Cd3Be3S4Se2 (P3m1)

This crystal was derived from Cd3Zn3S4Se2 (P3m1; itself made from ZnS by substitution) by replacing Zn by Be.

Method
We optimised the atoms and lattice with plane-wave PBE in Quantum ESPRESSO, keeping the symmetry. We then ran revTPSS (VASP) on the result. For comparison we relaxed it with the machine-learned potential PET-OMAD-S.

Computing times, on virtual CPUs of a shared server
Method | k-points | One run
PBE (Quantum ESPRESSO) | 7×7×1 | 2.3 min on 4 CPUs
revTPSS (VASP) | 7×7×1 | not given
PET-OMAD-S | n/a | under 1 s on 1 CPU
One run is the wall time to compute the 12-atom cell from scratch, at fixed geometry with those k-points, plus any analysis of its bands, orbitals and charges, which differs between methods.

The formation energy's elemental references include the S8 molecule.

Properties
Property | Method and value
Band gap (eV) | PBE gives 0.95, revTPSS gives 1.07
Formation energy (eV/atom) | PBE gives −0.651, PET-OMAD-S gives −0.672
Volume per atom (Å³) | PBE gives 20.98, PET-OMAD-S gives 20.13
Bulk modulus (GPa) | PET-OMAD-S gives 65

In PBE the gap is direct; the valence edge is mainly Se p; the conduction edge is mainly Cd s and S s.

Stability
At 0 K, PET-OMAD-S finds no imaginary vibration in a supercell of 48 atoms.

Structure
The crystal is trigonal, P3m1 (No. 156), with a = 3.851 Å, c = 19.599 Å. Its sites are S 1c (2/3, 1/3, 0.0646), 1b (1/3, 2/3, 0.5416), 1b (1/3, 2/3, 0.2010), 1a (0, 0, 0.8784); Be 1c (2/3, 1/3, 0.1699), 1b (1/3, 2/3, 0.6478), 1a (0, 0, 0.5100); Se 1c (2/3, 1/3, 0.6845), 1a (0, 0, 0.3976); Cd 1b (1/3, 2/3, 0.3294), 1c (2/3, 1/3, 0.8188), 1a (0, 0, 0.0062).